Relaxed structures: Al3NPAs

In Al3NPAs, every Al atom was replaced by Ga or In. Each began in the structure of Al3NPAs, and the atoms and the lattice relaxed within its symmetry.

Al3NPAs (P3m1), relaxed in PBEsol (ABINIT):
{"group": "P3m1", "cell": {"a": 3.651, "c": 9.107}, "sites": [["Al", "1a", 0, 0, 0.0438], ["Al", "1b", "1/3", "2/3", 0.3037], ["Al", "1c", "2/3", "1/3", 0.6612], ["As", "1c", "2/3", "1/3", 0.9279], ["N", "1a", 0, 0, 0.2513], ["P", "1b", "1/3", "2/3", 0.562]]}

Al3NPAs (P3m1), relaxed in PBE (GPAW):
{"group": "P3m1", "cell": {"a": 3.691, "c": 9.17}, "sites": [["Al", "1a", 0, 0, 0.0436], ["Al", "1b", "1/3", "2/3", 0.3043], ["Al", "1c", "2/3", "1/3", 0.6603], ["As", "1c", "2/3", "1/3", 0.9281], ["N", "1a", 0, 0, 0.2511], ["P", "1b", "1/3", "2/3", 0.5625]]}

Al3NPAs (P3m1), relaxed in SCAN (VASP):
{"group": "P3m1", "cell": {"a": 3.657, "c": 9.064}, "sites": [["Al", "1a", 0, 0, 0.0426], ["Al", "1b", "1/3", "2/3", 0.3046], ["Al", "1c", "2/3", "1/3", 0.661], ["As", "1c", "2/3", "1/3", 0.9285], ["N", "1a", 0, 0, 0.2504], ["P", "1b", "1/3", "2/3", 0.5629]]}

Al3NPAs (P3m1), relaxed in revPBE (SIESTA):
{"group": "P3m1", "cell": {"a": 3.721, "c": 9.207}, "sites": [["Al", "1a", 0, 0, 0.0434], ["Al", "1b", "1/3", "2/3", 0.3046], ["Al", "1c", "2/3", "1/3", 0.6596], ["As", "1c", "2/3", "1/3", 0.9285], ["N", "1a", 0, 0, 0.2511], ["P", "1b", "1/3", "2/3", 0.5629]]}

Ga3NPAs (P3m1), relaxed in PBEsol (ABINIT):
{"group": "P3m1", "cell": {"a": 3.687, "c": 9.122}, "sites": [["As", "1c", "2/3", "1/3", 0.9258], ["Ga", "1a", 0, 0, 0.039], ["Ga", "1b", "1/3", "2/3", 0.3074], ["Ga", "1c", "2/3", "1/3", 0.6597], ["N", "1a", 0, 0, 0.2518], ["P", "1b", "1/3", "2/3", 0.5662]]}

In3NPAs (P3m1), relaxed in PBEsol (ABINIT):
{"group": "P3m1", "cell": {"a": 3.984, "c": 9.943}, "sites": [["As", "1c", "2/3", "1/3", 0.9238], ["In", "1a", 0, 0, 0.0376], ["In", "1b", "1/3", "2/3", 0.3081], ["In", "1c", "2/3", "1/3", 0.6609], ["N", "1a", 0, 0, 0.2545], ["P", "1b", "1/3", "2/3", 0.5651]]}

In3NPAs (P3m1), relaxed in SCAN (VASP):
{"group": "P3m1", "cell": {"a": 3.989, "c": 9.931}, "sites": [["As", "1c", "2/3", "1/3", 0.9244], ["In", "1a", 0, 0, 0.0366], ["In", "1b", "1/3", "2/3", 0.3082], ["In", "1c", "2/3", "1/3", 0.6616], ["N", "1a", 0, 0, 0.2535], ["P", "1b", "1/3", "2/3", 0.5656]]}

In3NPAs (P3m1), relaxed in revPBE (SIESTA):
{"group": "P3m1", "cell": {"a": 4.11, "c": 10.176}, "sites": [["As", "1c", "2/3", "1/3", 0.9244], ["In", "1a", 0, 0, 0.0364], ["In", "1b", "1/3", "2/3", 0.3089], ["In", "1c", "2/3", "1/3", 0.6599], ["N", "1a", 0, 0, 0.2536], ["P", "1b", "1/3", "2/3", 0.5667]]}

Ga3NPAs (P3m1), held on the lattice of Al3NPAs, relaxed in PBEsol (ABINIT):
{"group": "P3m1", "cell": {"a": 3.652, "c": 9.104}, "sites": [["As", "1c", "2/3", "1/3", 0.9251], ["Ga", "1a", 0, 0, 0.0396], ["Ga", "1b", "1/3", "2/3", 0.3074], ["Ga", "1c", "2/3", "1/3", 0.6601], ["N", "1a", 0, 0, 0.2523], ["P", "1b", "1/3", "2/3", 0.5654]]}
